Relaxed structures: PtNi12Sb3

The amount of Co in PtNi12Sb3 was varied, by putting it in place of one Ni atom (site 5 of 5) in cells of 32 and 16 atoms. In each cell the atoms and the lattice relaxed.

Co substituting for Ni (site 5 of 5) in PtNi12Sb3 (P4/mmm), 4.17% Co, spin-polarized, relaxed in r2SCAN (doubtful: the cells may be in different spin or electronic states, so their differences needn't come from the stated change):
32
Lattice="-3.668 3.6835 0 -3.668 -3.6835 0 3.668 0 14.6945" pbc="T T T"
Pt -1.835 -1.842 0.002
Ni -3.668 0.001 0.005
Ni 0 -0.001 0.005
Pt -1.833 1.842 0.002
Ni -3.668 -1.842 1.793
Ni -5.502 0 1.779
Ni -1.834 0 1.779
Ni -3.668 1.842 1.797
Sb -1.839 -1.842 3.603
Sb -1.829 1.842 3.603
Ni -3.668 0.007 3.689
Ni 0 -0.007 3.689
Co -3.668 -1.842 5.488
Ni -5.502 0 5.5
Ni -1.834 0 5.5
Ni -3.668 1.842 5.499
Sb -1.841 -1.842 7.34
Sb -1.827 1.842 7.34
Ni -3.668 0.006 7.35
Ni 0 -0.006 7.35
Ni 0 -1.842 9.192
Ni -1.834 0 9.194
Ni 1.834 0 9.194
Ni 0 1.842 9.194
Ni -3.668 -0.004 10.998
Ni 0 0.004 10.998
Sb -1.83 -1.842 11.097
Sb -1.838 1.842 11.097
Ni 0 -1.842 12.901
Ni -1.834 0 12.918
Ni 1.834 0 12.918
Ni 0 1.842 12.906

Co substituting for Ni (site 5 of 5) in PtNi12Sb3 (P4/mmm), 4.17% Co, spin-polarized, relaxed in PBEsol:
32
Lattice="-3.6507 3.6651 0 -3.6507 -3.6651 0 3.6507 0 14.6021" pbc="T T T"
Ni -3.651 0.001 0.003
Ni 0 -0.001 0.003
Pt -5.473 1.833 0.004
Pt -1.829 1.833 0.004
Ni -3.651 -1.833 1.779
Ni -5.476 0 1.785
Ni -1.825 0 1.785
Ni -3.651 1.833 1.798
Sb -1.843 -1.833 3.576
Sb -1.807 1.833 3.576
Ni -3.651 0.013 3.673
Ni 0 -0.013 3.673
Co -3.651 -1.833 5.459
Ni -5.476 0 5.462
Ni -1.825 0 5.462
Ni -3.651 1.833 5.464
Sb -1.846 -1.833 7.288
Ni -3.651 0.014 7.296
Ni 0 -0.014 7.296
Sb -1.805 1.833 7.288
Ni 0 -1.833 9.127
Ni -1.825 0 9.136
Ni 1.825 0 9.136
Ni 0 1.833 9.143
Ni -3.651 0.002 10.93
Ni 0 -0.002 10.93
Sb -1.823 -1.833 11.037
Sb -1.828 1.833 11.037
Ni 0 -1.833 12.822
Ni -1.825 0 12.822
Ni 1.825 0 12.822
Ni 0 1.833 12.816

Co substituting for Ni (site 5 of 5) in PtNi12Sb3 (P4/mmm), 8.33% Co, spin-polarized, relaxed in r2SCAN (doubtful: the cells may be in different spin or electronic states, so their differences needn't come from the stated change):
16
Lattice="3.6676 0 0 0 3.6949 0 0 0 14.6685" pbc="T T T"
Ni 0 0 0.005
Pt 1.834 1.847 0.003
Ni 1.834 0 1.781
Ni 0 1.847 1.794
Sb 1.834 1.847 3.598
Ni 0 0 3.675
Ni 1.834 0 5.484
Co 0 1.847 5.477
Ni 0 0 7.339
Sb 1.834 1.847 7.325
Ni 1.834 0 9.181
Ni 0 1.847 9.178
Ni 0 0 10.984
Sb 1.834 1.847 11.077
Ni 1.834 0 12.896
Ni 0 1.847 12.88

Co substituting for Ni (site 5 of 5) in PtNi12Sb3 (P4/mmm), 8.33% Co, spin-polarized, relaxed in PBEsol:
16
Lattice="3.6486 0 0 0 3.6746 0 0 0 14.5474" pbc="T T T"
Ni 0 0 0.007
Pt 1.824 1.837 0.007
Ni 1.824 0 1.78
Ni 0 1.837 1.788
Sb 1.824 1.837 3.574
Ni 0 0 3.652
Ni 1.824 0 5.438
Co 0 1.837 5.433
Sb 1.824 1.837 7.25
Ni 0 0 7.266
Ni 1.824 0 9.105
Ni 0 1.837 9.098
Ni 0 0 10.897
Sb 1.824 1.837 10.991
Ni 1.824 0 12.775
Ni 0 1.837 12.771

Co substituting for Ni (site 5 of 5) in PtNi12Sb3 (P4/mmm), 8.33% Co, spin-polarized, relaxed in HSE06 (doubtful):
16
Lattice="3.7542 0 0 0 3.7332 0 0 0 14.7029" pbc="T T T"
Ni 0 0 0.003
Pt 1.877 1.867 0.001
Ni 1.877 0 1.755
Ni 0 1.867 1.78
Ni 0 0 3.639
Sb 1.877 1.867 3.618
Ni 1.877 0 5.488
Co 0 1.867 5.475
Sb 1.877 1.867 7.349
Ni 0 0 7.359
Ni 1.877 0 9.201
Ni 0 1.867 9.239
Ni 0 0 11.058
Sb 1.877 1.867 11.082
Ni 1.877 0 12.924
Ni 0 1.867 12.95
